Magnetic moments of Mg2Mn2RuAu (P6222)

The starting structure is that of Mg4NiCu (P6222), with the Mg on one of its sites replaced by Mn, Cu replaced by Ru, and Ni replaced by Au.

VASP relaxed the atoms and the lattice in PBE, with PBE PAW potentials (Mg, Mn_pv, Ru_pv, Au), a 520 eV cutoff, Gaussian smearing of 0.1 eV and 6×6×2 k-points along the computed cell's own vectors. The spins are collinear and spin–orbit coupling is left out, so no moment has an orbital part. An atom's moment is the part within a sphere round it, so the atoms' moments needn't add up to the cell's. In a test, such moments on V to Ni lay typically 0.2 to 0.4 μB from measured ordered moments. In a test, a search of spin orders like the one below ended with antiparallel spins for three in four known antiferromagnets, and with parallel ones for seven in eight ferromagnets.

Computing times, on virtual CPUs of a shared Intel Xeon server
Method | k-points | Work | Runs | Total CPU time
PBE (VASP) | 6×6×2 | 1 cell of 18 atoms, relaxed | 7 | 2.9 h
A total includes any relaxation, mostly from another method's geometry, and further runs for band edges, spin states, other properties or references, whose cells and meshes can differ.

The PBE formation energy is against the pure elements, each relaxed by the same method, and has no fitted corrections. In a test on known compounds, such values lay typically 0.05 eV per atom from measured enthalpies, and over 0.18 in one case of ten.

The crystal is hexagonal (P6222). Its 18-atom cell in fractional coordinates:
a, b, c = 5.317, 5.317, 13.227 Å; α, β, γ = 90°, 90°, 120°
Mg 0.8205 0.6409 0
Mg 0.3591 0.1795 0.6667
Mg 0.8205 0.1795 0.3333
Mg 0.1795 0.3591 0
Mg 0.6409 0.8205 0.6667
Mg 0.1795 0.8205 0.3333
Mn 0.5 0 0.8782
Mn 0 0.5 0.5448
Mn 0.5 0.5 0.2115
Mn 0.5 0 0.1218
Mn 0.5 0.5 0.4552
Mn 0 0.5 0.7885
Ru 0.5 0 0.5
Ru 0 0.5 0.1667
Ru 0.5 0.5 0.8333
Au 0 0 0.5
Au 0 0 0.1667
Au 0 0 0.8333

Spin moments in μB, in the same order of atoms:
PBE: 0.00 0.00 0.00 0.00 0.00 0.00 3.81 3.81 3.81 −3.81 −3.81 −3.81 0.00 0.00 0.00 0.00 0.00 0.00

Property | Method and value
Net spin moment of the 18-atom cell | PBE gives 0.00 μB
Formation energy | PBE gives 0.081 eV/atom
Volume | PBE gives 17.99 Å³ per atom

In PBE the state given has antiparallel spins that cancel, and no gap or one of under 0.1 eV. Its spins started with sizes of 4 μB on Mn. The crystal was first relaxed from a start with parallel spins, and two other patterns of signs were then tried at that geometry. The lower lay 244 meV per atom of Mn below the first state, so it was relaxed in its turn and is the one given. The first had parallel spins, with a net moment of 24.75 μB for this cell. An order that wasn't tried may lie lower. The relaxation kept the symmetry of the atoms and their starting spins. Any distortions of under 0.02 Å were then averaged out.

As the formation energy is positive, the crystal is unstable against its elements in this method.